Relaxed structures: Cr2AgS4

In Cr2AgS4, one Ag atom in 4 was replaced by Zn or Hg. All runs used one cell of 28 atoms, in which the atoms and the lattice relaxed.

Cr2AgS4 (I41/amd), spin-polarized, relaxed in PBEsol:
{"group": "I4_1/amd", "origin": 2, "cell": {"a": 7.057, "c": 9.966}, "sites": [["Ag", "4b", 0, 0.25, 0.375], ["Cr", "8c", 0, 0, 0], ["S", "16h", 0, 0.0286, 0.7639]]}

Zn substituting for Ag in Cr2AgS4 (I41/amd), 1 in 4, spin-polarized, relaxed in PBEsol:
{"group": "P-4m2", "cell": {"a": 7.033, "c": 9.959}, "sites": [["Ag", "1b", 0.5, 0.5, 0], ["Ag", "2g", 0, 0.5, 0.7506], ["Cr", "4j", 0, 0.2481, 0.1259], ["Cr", "4k", 0.2508, 0.5, 0.3766], ["S", "4j", 0, 0.2237, 0.8912], ["S", "4j", 0, 0.2693, 0.3664], ["S", "4k", 0.2207, 0.5, 0.1412], ["S", "4k", 0.2794, 0.5, 0.6125], ["Zn", "1d", 0, 0, 0.5]]}

Zn substituting for Ag in Cr2AgS4 (I41/amd), 1 in 4, spin-polarized, relaxed in r2SCAN:
{"group": "P-4m2", "cell": {"a": 7.144, "c": 10.116}, "sites": [["Ag", "1b", 0.5, 0.5, 0], ["Ag", "2g", 0, 0.5, 0.751], ["Cr", "4j", 0, 0.2486, 0.1264], ["Cr", "4k", 0.2506, 0.5, 0.3768], ["S", "4j", 0, 0.2235, 0.891], ["S", "4j", 0, 0.2682, 0.3673], ["S", "4k", 0.2211, 0.5, 0.1414], ["S", "4k", 0.2791, 0.5, 0.6126], ["Zn", "1d", 0, 0, 0.5]]}

Hg substituting for Ag in Cr2AgS4 (I41/amd), 1 in 4, spin-polarized, relaxed in PBEsol:
{"group": "P-4m2", "cell": {"a": 7.092, "c": 10.006}, "sites": [["Ag", "1b", 0.5, 0.5, 0], ["Ag", "2g", 0, 0.5, 0.7505], ["Cr", "4j", 0, 0.2505, 0.121], ["Cr", "4k", 0.2557, 0.5, 0.3736], ["Hg", "1d", 0, 0, 0.5], ["S", "4j", 0, 0.2209, 0.888], ["S", "4j", 0, 0.2838, 0.3573], ["S", "4k", 0.2209, 0.5, 0.1377], ["S", "4k", 0.2776, 0.5, 0.6106]]}

Hg substituting for Ag in Cr2AgS4 (I41/amd), 1 in 4, spin-polarized, relaxed in r2SCAN:
{"group": "P-4m2", "cell": {"a": 7.207, "c": 10.161}, "sites": [["Ag", "1b", 0.5, 0.5, 0], ["Ag", "2g", 0, 0.5, 0.7507], ["Cr", "4j", 0, 0.2505, 0.1218], ["Cr", "4k", 0.2542, 0.5, 0.3738], ["Hg", "1d", 0, 0, 0.5], ["S", "4j", 0, 0.221, 0.8883], ["S", "4j", 0, 0.282, 0.3583], ["S", "4k", 0.221, 0.5, 0.1375], ["S", "4k", 0.2782, 0.5, 0.6109]]}
